Relaxed structures: Cu2ZnSiTe4

In Cu2ZnSiTe4, one Zn atom in 4 was replaced by Ag, Au or Hg. All runs used one cell of 32 atoms, in which the atoms and the lattice relaxed.

Cu2ZnSiTe4 (I-42m), relaxed in r2SCAN0:
{"group": "I-42m", "cell": {"a": 5.96, "c": 11.941}, "sites": [["Cu", "4d", 0, 0.5, 0.25], ["Si", "2b", 0, 0, 0.5], ["Te", "8i", 0.2398, 0.2398, 0.6275], ["Zn", "2a", 0, 0, 0]]}

Ag substituting for Zn in Cu2ZnSiTe4 (I-42m), 1 in 4, relaxed in r2SCAN:
{"group": "I-4m2", "cell": {"a": 8.477, "c": 23.802}, "sites": [["Ag", "2a", 0, 0, 0], ["Cu", "16j", 0.248, 0.2482, 0.6251], ["Si", "4e", 0, 0, 0.2485], ["Si", "4f", 0, 0.5, 0.0029], ["Te", "8i", 0, 0.24, 0.314], ["Te", "8i", 0, 0.2435, 0.8156], ["Te", "8i", 0, 0.2593, 0.5637], ["Te", "8i", 0, 0.2623, 0.0672], ["Zn", "2b", 0, 0, 0.5], ["Zn", "2c", 0, 0.5, 0.25], ["Zn", "2d", 0, 0.5, 0.75]]}

Ag substituting for Zn in Cu2ZnSiTe4 (I-42m), 1 in 4, relaxed in PBEsol:
{"group": "I-4m2", "cell": {"a": 8.412, "c": 23.577}, "sites": [["Ag", "2a", 0, 0, 0], ["Cu", "16j", 0.2481, 0.2483, 0.6251], ["Si", "4e", 0, 0, 0.2486], ["Si", "4f", 0, 0.5, 0.0027], ["Te", "8i", 0, 0.2414, 0.3147], ["Te", "8i", 0, 0.2448, 0.8163], ["Te", "8i", 0, 0.258, 0.5643], ["Te", "8i", 0, 0.2599, 0.0675], ["Zn", "2b", 0, 0, 0.5], ["Zn", "2c", 0, 0.5, 0.25], ["Zn", "2d", 0, 0.5, 0.75]]}

Ag substituting for Zn in Cu2ZnSiTe4 (I-42m), 1 in 4, relaxed in r2SCAN+rVV10:
{"group": "I-4m2", "cell": {"a": 8.432, "c": 23.686}, "sites": [["Ag", "2a", 0, 0, 0], ["Cu", "16j", 0.2478, 0.2481, 0.6251], ["Si", "4e", 0, 0, 0.2484], ["Si", "4f", 0, 0.5, 0.0028], ["Te", "8i", 0, 0.2403, 0.314], ["Te", "8i", 0, 0.2441, 0.8158], ["Te", "8i", 0, 0.2588, 0.5637], ["Te", "8i", 0, 0.2617, 0.0673], ["Zn", "2b", 0, 0, 0.5], ["Zn", "2c", 0, 0.5, 0.25], ["Zn", "2d", 0, 0.5, 0.75]]}

Au substituting for Zn in Cu2ZnSiTe4 (I-42m), 1 in 4, relaxed in r2SCAN:
{"group": "I-4m2", "cell": {"a": 8.458, "c": 23.838}, "sites": [["Au", "2a", 0, 0, 0], ["Cu", "16j", 0.2485, 0.2488, 0.375], ["Si", "4e", 0, 0, 0.2488], ["Si", "4f", 0, 0.5, 0.0022], ["Te", "8i", 0, 0.2406, 0.3142], ["Te", "8i", 0, 0.2433, 0.8155], ["Te", "8i", 0, 0.2589, 0.5638], ["Te", "8i", 0, 0.26, 0.0666], ["Zn", "2b", 0, 0, 0.5], ["Zn", "2c", 0, 0.5, 0.25], ["Zn", "2d", 0, 0.5, 0.75]]}

Au substituting for Zn in Cu2ZnSiTe4 (I-42m), 1 in 4, relaxed in PBEsol:
{"group": "I-4m2", "cell": {"a": 8.399, "c": 23.608}, "sites": [["Au", "2a", 0, 0, 0], ["Cu", "16j", 0.2485, 0.2486, 0.625], ["Si", "4e", 0, 0, 0.2488], ["Si", "4f", 0, 0.5, 0.0022], ["Te", "8i", 0, 0.2419, 0.3148], ["Te", "8i", 0, 0.2446, 0.8162], ["Te", "8i", 0, 0.2577, 0.5644], ["Te", "8i", 0, 0.2582, 0.0671], ["Zn", "2b", 0, 0, 0.5], ["Zn", "2c", 0, 0.5, 0.25], ["Zn", "2d", 0, 0.5, 0.75]]}

Au substituting for Zn in Cu2ZnSiTe4 (I-42m), 1 in 4, relaxed in r2SCAN+rVV10:
{"group": "I-4m2", "cell": {"a": 8.414, "c": 23.718}, "sites": [["Au", "2a", 0, 0, 0], ["Cu", "16j", 0.2485, 0.2486, 0.375], ["Si", "4e", 0, 0, 0.2487], ["Si", "4f", 0, 0.5, 0.0022], ["Te", "8i", 0, 0.2409, 0.3142], ["Te", "8i", 0, 0.2439, 0.8157], ["Te", "8i", 0, 0.2585, 0.5639], ["Te", "8i", 0, 0.2596, 0.0667], ["Zn", "2b", 0, 0, 0.5], ["Zn", "2c", 0, 0.5, 0.25], ["Zn", "2d", 0, 0.5, 0.75]]}

Hg substituting for Zn in Cu2ZnSiTe4 (I-42m), 1 in 4, relaxed in r2SCAN:
{"group": "I-4m2", "cell": {"a": 8.519, "c": 23.766}, "sites": [["Cu", "16j", 0.2459, 0.2484, 0.6259], ["Hg", "2a", 0, 0, 0], ["Si", "4e", 0, 0, 0.2484], ["Si", "4f", 0, 0.5, 0.0012], ["Te", "8i", 0, 0.239, 0.3135], ["Te", "8i", 0, 0.2428, 0.8154], ["Te", "8i", 0, 0.2589, 0.564], ["Te", "8i", 0, 0.269, 0.0689], ["Zn", "2b", 0, 0, 0.5], ["Zn", "2c", 0, 0.5, 0.25], ["Zn", "2d", 0, 0.5, 0.75]]}

Hg substituting for Zn in Cu2ZnSiTe4 (I-42m), 1 in 4, relaxed in PBEsol:
{"group": "I-4m2", "cell": {"a": 8.463, "c": 23.514}, "sites": [["Cu", "16j", 0.2459, 0.2484, 0.6259], ["Hg", "2a", 0, 0, 0], ["Si", "4e", 0, 0, 0.2484], ["Si", "4f", 0, 0.5, 0.0011], ["Te", "8i", 0, 0.2403, 0.3141], ["Te", "8i", 0, 0.2441, 0.816], ["Te", "8i", 0, 0.2576, 0.5647], ["Te", "8i", 0, 0.2677, 0.0696], ["Zn", "2b", 0, 0, 0.5], ["Zn", "2c", 0, 0.5, 0.25], ["Zn", "2d", 0, 0.5, 0.75]]}

Hg substituting for Zn in Cu2ZnSiTe4 (I-42m), 1 in 4, relaxed in r2SCAN+rVV10:
{"group": "I-4m2", "cell": {"a": 8.475, "c": 23.635}, "sites": [["Cu", "16j", 0.2458, 0.2484, 0.6259], ["Hg", "2a", 0, 0, 0], ["Si", "4e", 0, 0, 0.2483], ["Si", "4f", 0, 0.5, 0.0012], ["Te", "8i", 0, 0.2394, 0.3136], ["Te", "8i", 0, 0.2434, 0.8156], ["Te", "8i", 0, 0.2584, 0.5641], ["Te", "8i", 0, 0.2685, 0.0691], ["Zn", "2b", 0, 0, 0.5], ["Zn", "2c", 0, 0.5, 0.25], ["Zn", "2d", 0, 0.5, 0.75]]}

Hg substituting for Zn in Cu2ZnSiTe4 (I-42m), 1 in 4, relaxed in r2SCAN0:
{"group": "I-4m2", "cell": {"a": 8.483, "c": 23.867}, "sites": [["Cu", "16j", 0.2461, 0.2486, 0.6258], ["Hg", "2a", 0, 0, 0], ["Si", "4e", 0, 0, 0.2486], ["Si", "4f", 0, 0.5, 0.001], ["Te", "8i", 0, 0.2375, 0.3127], ["Te", "8i", 0, 0.2407, 0.8144], ["Te", "8i", 0, 0.2609, 0.5631], ["Te", "8i", 0, 0.2697, 0.0675], ["Zn", "2b", 0, 0, 0.5], ["Zn", "2c", 0, 0.5, 0.25], ["Zn", "2d", 0, 0.5, 0.75]]}
